Relaxed structures: TaNb14Ir

One point defect at a time was put into TaNb14Ir: Nb vacancy (site 3 of 6); Nb vacancy (site 6 of 6). The perfect cell has 32 atoms. Its lattice was held, and the atoms relaxed.

TaNb14Ir (Cmmm), relaxed in r2SCAN:
{"group": "Cmmm", "cell": {"a": 6.559, "b": 9.332, "c": 9.248}, "sites": [["Ir", "2b", 0, 0.5, 0], ["Nb", "2c", 0, 0.5, 0.5], ["Nb", "2d", 0, 0, 0.5], ["Nb", "4e", 0.25, 0.25, 0], ["Nb", "4f", 0.25, 0.25, 0.5], ["Nb", "8n", 0, 0.249, 0.2476], ["Nb", "8o", 0.2486, 0.5, 0.2457], ["Ta", "2a", 0, 0, 0]]}

TaNb14Ir (Cmmm), relaxed in PBEsol:
{"group": "Cmmm", "cell": {"a": 6.499, "b": 9.252, "c": 9.167}, "sites": [["Ir", "2b", 0, 0.5, 0], ["Nb", "2c", 0, 0.5, 0.5], ["Nb", "2d", 0, 0, 0.5], ["Nb", "4e", 0.25, 0.25, 0], ["Nb", "4f", 0.25, 0.25, 0.5], ["Nb", "8n", 0, 0.2497, 0.2474], ["Nb", "8o", 0.2491, 0.5, 0.2463], ["Ta", "2a", 0, 0, 0]]}

A neutral Nb vacancy (site 3 of 6) in TaNb14Ir (Cmmm), 32-atom cell, relaxed in r2SCAN:
{"group": "C2/m", "cell": {"a": 11.406, "b": 18.496, "c": 6.559, "beta": 125.1}, "sites": [["Ir", "4i", 0.2489, 0, 0.5098], ["Nb", "2a", 0, 0, 0], ["Nb", "2b", 0, 0.5, 0], ["Nb", "2c", 0, 0, 0.5], ["Nb", "4e", 0.25, 0.25, 0], ["Nb", "4f", 0.25, 0.25, 0.5], ["Nb", "4g", 0, 0.2477, 0], ["Nb", "4h", 0, 0.251, 0.5], ["Nb", "8j", 0.0006, 0.3796, 0.7485], ["Nb", "8j", 0.0026, 0.1221, 0.7522], ["Nb", "8j", 0.2467, 0.3774, 0.2404], ["Nb", "8j", 0.2493, 0.3782, 0.7382], ["Ta", "4i", 0.2429, 0.5, 0.9748]]}

A neutral Nb vacancy (site 3 of 6) in TaNb14Ir (Cmmm), 32-atom cell, relaxed in PBEsol:
{"group": "C2/m", "cell": {"a": 11.306, "b": 18.333, "c": 6.499, "beta": 125.09}, "sites": [["Ir", "4i", 0.2493, 0.5, 0.5074], ["Nb", "2a", 0, 0, 0], ["Nb", "2b", 0, 0.5, 0], ["Nb", "2d", 0, 0.5, 0.5], ["Nb", "4e", 0.25, 0.25, 0], ["Nb", "4f", 0.25, 0.25, 0.5], ["Nb", "4g", 0, 0.252, 0], ["Nb", "4h", 0, 0.2492, 0.5], ["Nb", "8j", 0, 0.1208, 0.748], ["Nb", "8j", 0.0017, 0.3777, 0.7513], ["Nb", "8j", 0.2469, 0.123, 0.2423], ["Nb", "8j", 0.249, 0.1221, 0.7407], ["Ta", "4i", 0.2433, 0, 0.9789]]}

A neutral Nb vacancy (site 6 of 6) in TaNb14Ir (Cmmm), 32-atom cell, relaxed in r2SCAN:
31
Lattice="6.5586 0 0 0 -9.3324 0 -3.2793 4.6662 -9.2481" pbc="T T T"
Nb 1.675 -2.341 -9.226
Ir -3.256 0 -9.219
Ta 0.03 0 -9.206
Nb 1.675 2.341 -9.226
Ta -3.177 -4.666 -9.131
Nb 1.509 -4.666 -7.008
Nb -0.044 -2.367 -6.959
Nb -1.655 0 -6.981
Nb 1.651 0 -6.972
Nb -0.044 2.367 -6.959
Nb 3.27 -2.425 -6.945
Nb 3.27 2.425 -6.945
Nb 3.323 -4.666 -4.75
Nb -0.016 0 -4.653
Nb 3.239 0 -4.675
Nb 1.613 -6.977 -4.648
Nb -0.044 -4.666 -4.622
Nb 1.613 -2.356 -4.648
Nb 4.907 -2.3 -4.6
Nb 4.907 2.3 -4.6
Nb 0.011 -7.01 -2.265
Nb 3.282 -6.97 -2.307
Nb 1.645 -4.666 -2.261
Nb 4.945 -4.666 -2.29
Nb 3.282 -2.362 -2.307
Nb 0.011 -2.322 -2.265
Nb 1.63 0 -2.294
Nb 4.887 0 -2.226
Nb 1.696 -7.02 -0.01
Nb 1.696 -2.312 -0.01
Ir 3.291 0 -0.04

A neutral Nb vacancy (site 6 of 6) in TaNb14Ir (Cmmm), 32-atom cell, relaxed in PBEsol:
31
Lattice="6.499 0 0 0 -9.2517 0 -3.2495 4.6259 -9.1666" pbc="T T T"
Ta -3.161 -4.626 -9.066
Nb 1.65 -2.322 -9.146
Ir -3.236 0 -9.142
Ta 0.02 0 -9.125
Nb 1.65 2.322 -9.146
Nb 1.526 -4.626 -6.935
Nb -0.044 -2.363 -6.9
Nb 3.239 -2.378 -6.886
Nb -1.64 0 -6.91
Nb 1.629 0 -6.902
Nb -0.044 2.363 -6.9
Nb 3.239 2.378 -6.886
Nb 3.299 -4.626 -4.695
Nb 1.609 -6.915 -4.602
Nb -0.021 -4.626 -4.588
Nb 1.609 -2.337 -4.602
Nb 4.869 -2.286 -4.567
Nb -0.011 0 -4.613
Nb 3.218 0 -4.622
Nb 4.869 2.286 -4.567
Nb 3.251 -6.914 -2.283
Nb 4.894 -4.626 -2.273
Nb 3.251 -2.337 -2.283
Nb 1.614 0 -2.273
Nb 0.007 -6.943 -2.25
Nb 1.63 -4.626 -2.246
Nb 0.007 -2.309 -2.25
Nb 4.849 0 -2.219
Nb 1.667 -6.956 -0.008
Nb 1.667 -2.295 -0.008
Ir 3.255 0 -0.031
